Relaxed structures: LuTaO4

Biaxial strain was applied to LuTaO4 in the (001) plane. Positive strain is tensile. The atoms and the rest of the lattice relaxed, so that the only stress is the imposed one.

LuTaO4 (P2/c), -3% biaxial strain in the (001) plane, relaxed in PBE (VASP):
{"group": "P2/c", "cell": {"a": 4.856, "b": 5.582, "c": 5.343, "beta": 94.7}, "sites": [["Lu", "2e", 0, 0.2071, 0.75], ["O", "4g", 0.2423, 0.098, 0.0978], ["O", "4g", 0.2715, 0.4146, 0.526], ["Ta", "2f", 0.5, 0.3166, 0.25]]}

LuTaO4 (P2/c), -1.5% biaxial strain in the (001) plane, relaxed in PBE (VASP):
{"group": "P2/c", "cell": {"a": 4.931, "b": 5.669, "c": 5.303, "beta": 93.92}, "sites": [["Lu", "2e", 0, 0.1989, 0.75], ["O", "4g", 0.2409, 0.1065, 0.1008], ["O", "4g", 0.2792, 0.4074, 0.5386], ["Ta", "2f", 0.5, 0.32, 0.25]]}

LuTaO4 (P2/c), +1.5% biaxial strain in the (001) plane, relaxed in PBE (VASP):
{"group": "P2/c", "cell": {"a": 5.081, "b": 5.841, "c": 5.188, "beta": 92.77}, "sites": [["Lu", "2e", 0, 0.1935, 0.75], ["O", "4g", 0.2405, 0.1161, 0.1044], ["O", "4g", 0.2881, 0.4018, 0.5526], ["Ta", "2f", 0.5, 0.3209, 0.25]]}

LuTaO4 (P2/c), +3% biaxial strain in the (001) plane, relaxed in PBE (VASP):
{"group": "P2/c", "cell": {"a": 5.156, "b": 5.928, "c": 5.124, "beta": 92.34}, "sites": [["Lu", "2e", 0, 0.1937, 0.75], ["O", "4g", 0.241, 0.1195, 0.1054], ["O", "4g", 0.2908, 0.4008, 0.5572], ["Ta", "2f", 0.5, 0.3203, 0.25]]}

LuTaO4 (P2/c), +3% biaxial strain in the (001) plane, other dimensions held, relaxed in PBE (VASP):
{"group": "P2/c", "cell": {"a": 5.156, "b": 5.928, "c": 5.249, "beta": 93.39}, "sites": [["Lu", "2e", 0, 0.1914, 0.75], ["O", "4g", 0.2398, 0.1222, 0.1063], ["O", "4g", 0.2924, 0.3978, 0.5542], ["Ta", "2f", 0.5, 0.3247, 0.25]]}
